Crystal record: Sc2Ti2MoAl3 (I-4m2)

This crystal was built from Sc4MoAl3 (I4/mmm) by replacing 50% of the Sc by Ti in an ordered pattern.

Method
r2SCAN: meta-GGA DFT (our DFT code), gave the structure
HSE06: hybrid DFT (our DFT code), relaxed for itself
PBEsol: plane-wave DFT (our DFT code), relaxed for itself

Computing times, on virtual CPUs of a shared AMD EPYC server
Method | k-points | One run
r2SCAN (our DFT code) | 9×9×9 | 74 s on 1 CPU
r2SCAN (VASP) | 9×9×9 | not given
PBEsol (our DFT code) | 9×9×9 | 64 s on 1 CPU
r2SCAN+rVV10 (VASP) | 9×9×9 | not given
MN15-L (VASP) | 9×9×9 | not given
HSE06 (our DFT code) | 9×9×9 | 65 s on 12 CPUs
RPA@r2SCAN (VASP) | n/a | not given
PBEsol+DMFT (w2dynamics) | 8×8×8 | not given
One run is the wall time to compute the 8-atom cell from scratch, at fixed geometry with those k-points, plus any analysis of its bands, orbitals and charges, which differs between methods. The RPA's time for a cell covers about twenty starts of its program, on the primitive cell and several k-meshes, which count as one run. DMFT's k-points and times are for primitive cells, which can have fewer atoms, and one run covers its bands and all the iterations of its loop.

HSE06 tends to make a metal's bands too wide and its moments too large, so a GGA is often nearer to measurement. The density of states is a broadened average over interpolated bands, and can be 20% or more from the value at the Fermi level itself.

Properties
Property | r2SCAN | HSE06 | PBEsol
Formation energy (eV/atom) | −0.381 | −0.387 | −0.347
Volume per atom (Å³) | 17.36 | 17.27 | 16.97
Density of states at E_F (states/eV per atom) | 0.57 | 0.45 | 0.61

It has no band gap in r2SCAN, and the states at the Fermi level are mainly Ti d and Sc d. It has none in HSE06 either. Dynamical mean-field theory (PBEsol+DMFT in w2dynamics; U = 3.2 eV and J = 0.53 eV on Mo d; U = 3.7 eV and J = 0.57 eV on Ti d) describes the paramagnet at 600 K. Such results depend on U and J. The paramagnet is a Fermi liquid. It has a mass enhancement of 1.1 and no large unscreened d moment.

Stability
At 0 K, the machine-learned potential PET-OMat-S finds no imaginary vibration in a supercell of 64 atoms. The RPA's numerical error is about 5 meV per atom in a crystal with a clear gap and 15 in one without, or at times three times that, so it doesn't resolve smaller differences. In RPA@r2SCAN (VASP), at the r2SCAN geometry, this crystal's formation energy from the elements is −0.348 eV/atom.

Structure
The crystal is tetragonal (I-4m2). Its primitive cell in JSON:
{"lattice_angstrom": [[4.6122, 0.0, 0.0], [0.0, 4.6122, 0.0], [-2.3061, -2.3061, 6.5292]], "species": ["Al", "Al", "Al", "Ti", "Ti", "Sc", "Sc", "Mo"], "fractional": [[0.5, 0.5, 0.0], [0.2446, 0.2446, 0.4891], [0.7554, 0.7554, 0.5109], [0.1234, 0.6234, 0.2468], [0.3766, 0.8766, 0.7532], [0.8803, 0.3803, 0.7606], [0.6197, 0.1197, 0.2394], [0.0, 0.0, 0.0]]}